MnSiO3 (C2/c)

The starting structure is Materials Project mp-1289249.

Method
VASP relaxed the atoms and the lattice in PBE+U, with PBE PAW potentials (O, Si, Mn_pv), a 520 eV cutoff, Gaussian smearing of 0.05 eV, U = 3.9 eV on Mn d and 4×4×5 k-points along the computed cell's own vectors. r2SCAN was run once at that geometry, with no U, from the same starting spins. The spins are collinear and spin–orbit coupling is left out, so no moment has an orbital part. An atom's moment is the part within a sphere round it, so the atoms' moments needn't add up to the cell's. In a test, such moments on V to Ni lay typically 0.2 to 0.4 μB from measured ordered moments. In a test, a search of spin orders like the one below ended with antiparallel spins for three in four known antiferromagnets, and with parallel ones for seven in eight ferromagnets.

Computing times, on virtual CPUs of a shared server
Method | k-points | Work | Runs | Total CPU time
PBE+U (VASP) | 4×4×5 | 1 cell of 20 atoms, relaxed | 6 | 1.8 h
r2SCAN (VASP) | 4×4×5 | 1 cell of 20 atoms, fixed geometry | 1 | 34 min
A total includes any relaxation, mostly from another method's geometry, and further runs for band edges, spin states, other properties or references, whose cells and meshes can differ.

The PBE+U formation energy is against the pure elements, each relaxed by the same method but with no U on Mn. It includes the fitted corrections of Wang et al. (2021) that the Materials Project uses: −0.687 eV for each O and −1.668 eV for each Mn. In a test on known compounds, such values lay typically 0.05 eV per atom from measured enthalpies, and over 0.18 in one case of ten. It doesn't show whether the crystal is stable against other compounds.

Structure
The crystal is monoclinic (C2/c). Its 20-atom cell in fractional coordinates:
a, b, c = 6.904, 6.904, 5.46 Å; α, β, γ = 105.18°, 105.18°, 84.35°
O 0.3541 0.3419 0.5772
O 0.6581 0.6459 0.9228
O 0.6459 0.6581 0.4228
O 0.3419 0.3541 0.0772
O 0.6144 0.1341 0.3505
O 0.8659 0.3856 0.1495
O 0.3856 0.8659 0.6495
O 0.1341 0.6144 0.8505
O 0.2148 0.0307 0.1654
O 0.9693 0.7852 0.3346
O 0.7852 0.9693 0.8346
O 0.0307 0.2148 0.6654
Si 0.3806 0.2064 0.2837
Si 0.7936 0.6194 0.2163
Si 0.6194 0.7936 0.7163
Si 0.2064 0.3806 0.7837
Mn 0.7354 0.2646 0.75
Mn 0.1014 0.8986 0.75
Mn 0.2646 0.7354 0.25
Mn 0.8986 0.1014 0.25

Spin moments in μB, in the same order of atoms:
PBE+U: 0.01 0.01 −0.01 −0.01 −0.01 −0.01 0.01 0.01 −0.02 −0.02 0.02 0.02 0.00 0.00 0.00 0.00 4.62 4.64 −4.62 −4.64
r2SCAN: 0.01 0.01 −0.01 −0.01 0.00 0.00 0.00 0.00 −0.03 −0.03 0.03 0.03 0.00 0.00 0.00 0.00 4.55 4.57 −4.55 −4.57

Results
Property | Method and value
Net spin moment of the 20-atom cell | PBE+U gives 0.00 μB, r2SCAN gives 0.00 μB
Formation energy | PBE+U gives −2.784 eV/atom
Volume | PBE+U gives 12.11 Å³ per atom

In PBE+U the state given has antiparallel spins that cancel, and a gap at the computed k-points. Its spins started with sizes of 5 μB on Mn. The crystal was first relaxed from a start with parallel spins, and two other patterns of signs were then tried at that geometry. The lower lay 14 meV per atom of Mn below the first state, so it was relaxed in its turn and is the one given. The first had parallel spins, with a net moment of 20.00 μB for this cell. An order that wasn't tried may lie lower. The relaxation kept the symmetry of the atoms and their starting spins. Any distortions of under 0.02 Å were then averaged out.